Relaxed structures: In8P5Sb3

In In8P5Sb3, one Sb atom in 6 (site 1 of 3) was replaced by As or Te. All runs used one cell of 32 atoms, in which the atoms and the lattice relaxed.

In8P5Sb3 (Pm), relaxed in r2SCAN+D3(BJ):
{"group": "Pm", "cell": {"a": 8.682, "b": 4.323, "c": 12.232, "beta": 90.18}, "sites": [["In", "1a", 0.0182, 0, 0.9858], ["In", "1a", 0.4886, 0, 0.0065], ["In", "1a", 0.5105, 0, 0.5115], ["In", "1a", 0.9848, 0, 0.5069], ["In", "1b", 0.2533, 0.5, 0.7471], ["In", "1b", 0.2653, 0.5, 0.2445], ["In", "1b", 0.7334, 0.5, 0.2615], ["In", "1b", 0.7489, 0.5, 0.7335], ["P", "1a", 0.2593, 0, 0.8679], ["P", "1a", 0.7428, 0, 0.3821], ["P", "1b", 0.0007, 0.5, 0.6248], ["P", "1b", 0.4989, 0.5, 0.625], ["P", "1b", 0.502, 0.5, 0.1249], ["Sb", "1a", 0.2514, 0, 0.3818], ["Sb", "1a", 0.7455, 0, 0.8708], ["Sb", "1b", 0.9963, 0.5, 0.1255]]}

As substituting for Sb (site 1 of 3) in In8P5Sb3 (Pm), 1 in 6, relaxed in r2SCAN:
32
Lattice="0 8.652 0 -8.6813 0 -0.0104 0.0148 -4.326 12.2288" pbc="T T T"
In -4.249 0 0.064
In -4.21 4.326 0.122
Sb -8.669 2.131 1.546
Sb -8.669 6.521 1.546
P -4.325 2.139 1.556
P -4.325 6.513 1.556
In -2.29 2.058 3.081
In -2.29 6.594 3.081
In -6.364 2.16 3.181
In -6.364 6.492 3.181
P -6.454 0 4.656
As -2.193 0 4.682
P -6.445 4.326 4.662
Sb -2.18 4.326 4.653
In -8.635 0 6.112
In -4.355 0 6.169
In -8.549 4.326 6.188
In -4.424 4.326 6.251
P -4.312 -2.138 7.61
P -0.012 -2.141 7.614
P -4.312 2.138 7.61
P -0.012 2.141 7.614
In -6.491 -2.111 8.937
In -6.491 2.111 8.937
In -2.19 -2.16 9.129
In -2.19 2.16 9.129
P -2.24 0 10.619
Sb -6.443 4.326 10.574
P -2.235 4.326 10.603
Sb -6.464 0 10.703
In -0.114 4.326 12.021
In -0.171 0 12.107

As substituting for Sb (site 1 of 3) in In8P5Sb3 (Pm), 1 in 6, relaxed in PBEsol:
32
Lattice="0 8.6091 0 -8.6408 0 -0.0124 0.0177 -4.3045 12.1576" pbc="T T T"
In -4.229 0 0.064
In -4.19 4.305 0.123
Sb -8.623 2.118 1.534
P -4.305 2.129 1.545
Sb -8.623 6.491 1.534
P -4.305 6.48 1.545
In -2.278 2.046 3.06
In -2.278 6.563 3.06
In -6.33 2.15 3.163
In -6.33 6.459 3.163
P -6.422 0 4.627
P -6.413 4.305 4.632
Sb -2.165 4.305 4.625
As -2.178 0 4.657
In -8.589 0 6.076
In -4.335 0 6.133
In -8.504 4.305 6.152
In -4.401 4.305 6.215
P -4.289 -2.128 7.565
P -0.012 -2.131 7.571
P -4.289 2.128 7.565
P -0.012 2.131 7.571
In -6.46 -2.096 8.882
In -6.46 2.096 8.882
In -2.178 -2.15 9.074
In -2.178 2.15 9.074
Sb -6.407 4.305 10.508
P -2.226 4.305 10.539
Sb -6.435 0 10.649
P -2.233 0 10.553
In -0.111 4.305 11.943
In -0.179 0 12.039

As substituting for Sb (site 1 of 3) in In8P5Sb3 (Pm), 1 in 6, relaxed in r2SCAN+D3(BJ):
32
Lattice="0 8.6124 0 -8.6384 0 -0.0113 0.0161 -4.3062 12.1617" pbc="T T T"
In -4.228 0 0.062
In -4.189 4.306 0.123
Sb -8.623 2.12 1.536
P -4.304 2.129 1.545
Sb -8.623 6.492 1.536
P -4.304 6.483 1.545
In -2.278 2.047 3.064
In -2.278 6.565 3.064
In -6.331 2.15 3.164
In -6.331 6.462 3.164
P -6.422 0 4.63
P -6.413 4.306 4.635
Sb -2.168 4.306 4.627
As -2.18 0 4.658
In -8.591 0 6.077
In -4.333 0 6.135
In -8.505 4.306 6.155
In -4.401 4.306 6.219
P -4.288 -2.128 7.568
P -0.013 -2.13 7.572
P -4.288 2.128 7.568
P -0.013 2.13 7.572
In -6.459 -2.098 8.887
In -6.459 2.098 8.887
In -2.178 -2.15 9.078
In -2.178 2.15 9.078
Sb -6.407 4.306 10.512
P -2.224 4.306 10.542
Sb -6.431 0 10.648
P -2.23 0 10.558
In -0.173 0 12.043
In -0.111 4.306 11.952

Te substituting for Sb (site 1 of 3) in In8P5Sb3 (Pm), 1 in 6, relaxed in r2SCAN:
32
Lattice="0 8.7362 0 -8.7439 0 -0.0093 0.0133 -4.3681 12.3218" pbc="T T T"
In -4.256 0 0.064
In -4.262 4.368 0.074
Sb -8.693 2.162 1.521
P -4.405 2.175 1.529
Sb -8.693 6.574 1.521
P -4.405 6.561 1.529
In -2.313 2.267 2.947
In -2.313 6.469 2.947
In -6.406 2.198 3.227
In -6.406 6.538 3.227
P -6.495 0 4.676
Te -2.196 0 4.697
P -6.497 4.368 4.699
Sb -2.198 4.368 4.742
In -8.576 4.368 6.249
In -8.509 0 6.321
In -4.494 4.368 6.307
In -4.547 0 6.353
P -4.345 -2.183 7.692
P -0.007 -2.19 7.697
P -4.345 2.183 7.692
P -0.007 2.19 7.697
In -6.537 -2.173 9.032
In -6.537 2.173 9.032
In -2.203 -2.177 9.222
In -2.203 2.177 9.222
Sb -6.516 0 10.734
P -2.257 0 10.695
Sb -6.498 4.368 10.702
P -2.262 4.368 10.678
In -0.15 4.368 12.112
In -0.161 0 12.163

Te substituting for Sb (site 1 of 3) in In8P5Sb3 (Pm), 1 in 6, relaxed in PBEsol:
32
Lattice="0 8.6863 0 -8.7009 0 -0.0137 0.0195 -4.3431 12.2446" pbc="T T T"
In -4.236 0 0.061
In -4.242 4.343 0.076
Sb -8.642 2.145 1.507
P -4.384 2.161 1.516
Sb -8.642 6.541 1.507
P -4.384 6.525 1.516
In -2.299 2.252 2.927
In -2.299 6.434 2.927
In -6.37 2.186 3.204
In -6.37 6.501 3.204
P -6.459 0 4.641
Te -2.177 0 4.667
P -6.46 4.343 4.665
Sb -2.181 4.343 4.716
In -8.527 4.343 6.207
In -8.466 0 6.274
In -4.517 0 6.307
In -4.469 4.343 6.267
P -4.317 -2.171 7.643
P -4.317 2.171 7.643
P -0.006 -2.178 7.651
P -0.006 2.178 7.651
In -6.502 -2.155 8.968
In -6.502 2.155 8.968
In -2.189 -2.163 9.162
In -2.189 2.163 9.162
P -2.247 0 10.629
Sb -6.459 4.343 10.629
P -2.25 4.343 10.605
Sb -6.482 0 10.673
In -0.148 4.343 12.027
In -0.164 0 12.091

Te substituting for Sb (site 1 of 3) in In8P5Sb3 (Pm), 1 in 6, relaxed in r2SCAN+D3(BJ):
32
Lattice="0 8.6929 0 -8.7013 0 -0.0099 0.0141 -4.3464 12.2573" pbc="T T T"
In -4.234 0 0.064
In -4.24 4.346 0.075
Sb -8.647 2.15 1.513
P -4.385 2.164 1.52
Sb -8.647 6.543 1.513
P -4.385 6.529 1.52
In -2.301 2.255 2.932
In -2.301 6.437 2.932
In -6.373 2.188 3.21
In -6.373 6.505 3.21
P -6.463 0 4.649
Te -2.183 0 4.674
P -6.465 4.346 4.674
Sb -2.186 4.346 4.72
In -8.532 4.346 6.217
In -8.468 0 6.286
In -4.524 0 6.319
In -4.472 4.346 6.276
P -4.321 -2.172 7.652
P -0.01 -2.179 7.657
P -4.321 2.172 7.652
P -0.01 2.179 7.657
In -6.505 -2.161 8.982
In -6.505 2.161 8.982
In -2.192 -2.166 9.173
In -2.192 2.166 9.173
P -2.249 0 10.638
Sb -6.463 4.346 10.645
P -2.253 4.346 10.619
Sb -6.483 0 10.681
In -0.15 4.346 12.044
In -0.162 0 12.099
